Relaxed structures: GdAuCu4

In GdAuCu4, one Cu atom in 16 was replaced by Fe or Zn. All runs used one cell of 24 atoms, in which the atoms and the lattice relaxed.

Fe substituting for Cu in GdAuCu4 (F-43m), 1 in 16, spin-polarized, relaxed in PBEsol:
{"group": "R3m", "cell": {"a": 9.972, "c": 12.163}, "sites": [["Au", "3a", 0, 0, 0.7504], ["Au", "9b", 0.1688, 0.3376, 0.0832], ["Cu", "9b", 0.083, 0.1661, 0.5403], ["Cu", "9b", 0.1671, 0.3342, 0.7095], ["Cu", "9b", 0.1682, 0.0841, 0.2087], ["Cu", "18c", 0.0013, 0.25, 0.8748], ["Fe", "3a", 0, 0, 0.3756], ["Gd", "3a", 0, 0, 0.0017], ["Gd", "9b", 0.1676, 0.3351, 0.3328]]}

Zn substituting for Cu in GdAuCu4 (F-43m), 1 in 16, spin-polarized, relaxed in PBEsol:
{"group": "R3m", "cell": {"a": 9.963, "c": 12.257}, "sites": [["Au", "3a", 0, 0, 0.7499], ["Au", "9b", 0.1668, 0.3337, 0.0831], ["Cu", "9b", 0.0831, 0.1663, 0.5421], ["Cu", "9b", 0.1673, 0.3345, 0.7096], ["Cu", "9b", 0.1685, 0.0842, 0.2075], ["Cu", "18c", 0.0016, 0.2506, 0.8746], ["Gd", "3a", 0, 0, 0], ["Gd", "9b", 0.1686, 0.3372, 0.3328], ["Zn", "3a", 0, 0, 0.3772]]}
